Relaxed structures: FeNiP

One point defect at a time was put into FeNiP: Fe-on-P antisite (next to 3 Fe and 6 Ni); Ni-on-P antisite (next to 6 Fe and 3 Ni); Fe-on-Ni antisite. The perfect cell has 27 atoms. Its lattice was held, and the atoms relaxed.

A neutral Fe-on-P antisite (next to 3 Fe and 6 Ni) in FeNiP (P-62m), 27-atom cell, spin-polarized, relaxed in PBE (VASP):
{"group": "R3m", "cell": {"a": 10.015, "c": 10.222}, "sites": [["Fe", "3a", 0, 0, 0.9981], ["Fe", "9b", 0.0602, 0.5301, 0.67], ["Fe", "9b", 0.0603, 0.5301, 0.3324], ["Fe", "9b", 0.0677, 0.5339, 0.9982], ["Ni", "9b", 0.1704, 0.0852, 0.5018], ["Ni", "9b", 0.1744, 0.0872, 0.1727], ["Ni", "9b", 0.1752, 0.0876, 0.8244], ["P", "3a", 0, 0, "1/3"], ["P", "3a", 0, 0, 0.6674], ["P", "18c", 0.0002, 0.3339, 0.1671]]}

A neutral Ni-on-P antisite (next to 6 Fe and 3 Ni) in FeNiP (P-62m), 27-atom cell, spin-polarized, relaxed in PBE (VASP):
{"group": "R3", "cell": {"a": 10.015, "c": 10.222}, "sites": [["Fe", "9b", 0.0603, 0.1898, 0.0095], ["Fe", "9b", 0.0671, 0.1916, 0.346], ["Fe", "9b", 0.0736, 0.2384, 0.666], ["Ni", "3a", 0, 0, 0.5281], ["Ni", "9b", 0.1609, 0.7562, 0.1736], ["Ni", "9b", 0.1754, 0.7568, 0.8471], ["Ni", "9b", 0.1769, 0.7422, 0.4941], ["P", "3a", 0, 0, 0.1773], ["P", "3a", 0, 0, 0.7449], ["P", "9b", 0.0007, 0.3373, 0.1676], ["P", "9b", 0.0138, 0.6687, 0.6713]]}

A neutral Fe-on-Ni antisite in FeNiP (P-62m), 27-atom cell, spin-polarized, relaxed in PBE (VASP):
27
Lattice="2.8911 -5.0076 -3.4073 -5.7823 0 -3.4073 2.8911 5.0076 -3.4073" pbc="T T T"
Ni -0.729 -1.3 -8.517
Fe 1.497 0 -8.517
Ni -0.729 1.3 -8.517
Fe -1.743 -2.992 -6.833
Fe 1.155 -2.019 -6.799
Fe -2.294 0 -6.816
P 0.04 0 -6.824
Fe 3.465 0 -6.783
Fe 1.155 2.019 -6.799
Fe -1.743 2.992 -6.833
Ni 2.128 -3.726 -5.103
P -0.029 -3.351 -5.103
P -2.884 -1.663 -5.129
P 2.894 -1.678 -5.103
Ni -0.739 -1.29 -5.119
Ni -4.296 0 -5.128
Ni 1.498 0 -5.094
Ni -0.739 1.29 -5.119
P -2.884 1.663 -5.129
P 2.894 1.678 -5.103
P -0.029 3.351 -5.103
Ni 2.128 3.726 -5.103
Fe 1.139 -2.019 -3.403
P -5.75 0 -3.397
Fe -2.322 0 -3.437
P -0.008 0 -3.407
Fe 1.139 2.019 -3.403
